Relaxed structures: HfNb3N4

Biaxial strain was applied to HfNb3N4 in the (010) plane. Positive strain is tensile. Indices refer to the conventional cell of the ordered crystal (Pmm2). On the hexagonal axes of the simpler crystal in which Nb and Hf aren't told apart, (010) is of the type {0001}. The atoms and the rest of the lattice relaxed, so that the only stress is the imposed one.

HfNb3N4 (Pmm2), -1.5% biaxial strain in the (010) plane, relaxed in PBEsol (VASP):
{"group": "Pmm2", "cell": {"a": 2.946, "b": 5.529, "c": 5.11}, "sites": [["Hf", "1d", 0.5, 0.5, 0.667], ["N", "2g", 0, 0.2448, 0.4986], ["N", "2h", 0.5, 0.2464, 0.0021], ["Nb", "1a", 0, 0, 0.8336], ["Nb", "1b", 0, 0.5, 0.1654], ["Nb", "1c", 0.5, 0, 0.3324]]}

HfNb3N4 (Pmm2), -0.75% biaxial strain in the (010) plane, relaxed in PBEsol (VASP):
{"group": "Pmm2", "cell": {"a": 2.969, "b": 5.506, "c": 5.149}, "sites": [["Hf", "1d", 0.5, 0.5, 0.6671], ["N", "2g", 0, 0.245, 0.4987], ["N", "2h", 0.5, 0.2465, 0.0021], ["Nb", "1a", 0, 0, 0.8338], ["Nb", "1b", 0, 0.5, 0.1653], ["Nb", "1c", 0.5, 0, 0.3323]]}

HfNb3N4 (Pmm2), +0.75% biaxial strain in the (010) plane, relaxed in PBEsol (VASP):
{"group": "Pmm2", "cell": {"a": 3.013, "b": 5.46, "c": 5.227}, "sites": [["Hf", "1d", 0.5, 0.5, 0.667], ["N", "2g", 0, 0.2455, 0.4987], ["N", "2h", 0.5, 0.2465, 0.0022], ["Nb", "1a", 0, 0, 0.8342], ["Nb", "1b", 0, 0.5, 0.1651], ["Nb", "1c", 0.5, 0, 0.3319]]}

HfNb3N4 (Pmm2), +1.5% biaxial strain in the (010) plane, relaxed in PBEsol (VASP):
{"group": "Pmm2", "cell": {"a": 3.036, "b": 5.438, "c": 5.266}, "sites": [["Hf", "1d", 0.5, 0.5, 0.667], ["N", "2g", 0, 0.2457, 0.4987], ["N", "2h", 0.5, 0.2465, 0.0023], ["Nb", "1a", 0, 0, 0.8344], ["Nb", "1b", 0, 0.5, 0.1649], ["Nb", "1c", 0.5, 0, 0.3317]]}

HfNb3N4 (Pmm2), +1.5% biaxial strain in the (010) plane, other dimensions held, relaxed in PBEsol (VASP):
{"group": "Pmm2", "cell": {"a": 3.036, "b": 5.483, "c": 5.266}, "sites": [["Hf", "1d", 0.5, 0.5, 0.667], ["N", "2g", 0, 0.2455, 0.4988], ["N", "2h", 0.5, 0.2464, 0.0022], ["Nb", "1a", 0, 0, 0.8343], ["Nb", "1b", 0, 0.5, 0.1649], ["Nb", "1c", 0.5, 0, 0.3318]]}
